Relaxed structures: Ag2ZnCl4

The Zn and Ag atoms of Ag2ZnCl4 were arranged in different patterns on the sites that they share. All patterns used one cell of 14 atoms with 6 of these sites, and the atoms and the lattice relaxed.

Ag2ZnCl4 (C2), relaxed in PBEsol (VASP):
{"group": "C2", "cell": {"a": 7.905, "b": 11.048, "c": 5.592, "beta": 134.97}, "sites": [["Ag", "2a", 0, 0.9999, 0], ["Ag", "2b", 0, 0.7499, 0.5], ["Cl", "4c", 0.2102, 0.3766, 0.4568], ["Cl", "4c", 0.2467, 0.6236, 0.0364], ["Zn", "2a", 0, 0.5, 0]]}

Ag2ZnCl4 (Fmm2), relaxed in PBEsol (VASP):
{"group": "Fmm2", "cell": {"a": 8.399, "b": 8.405, "c": 10.442}, "sites": [["Ag", "8b", 0.25, 0.25, 0.4783], ["Cl", "8c", 0, 0.2297, 0.6147], ["Cl", "8d", 0.2298, 0, 0.8422], ["Zn", "4a", 0, 0, 0.7284]]}
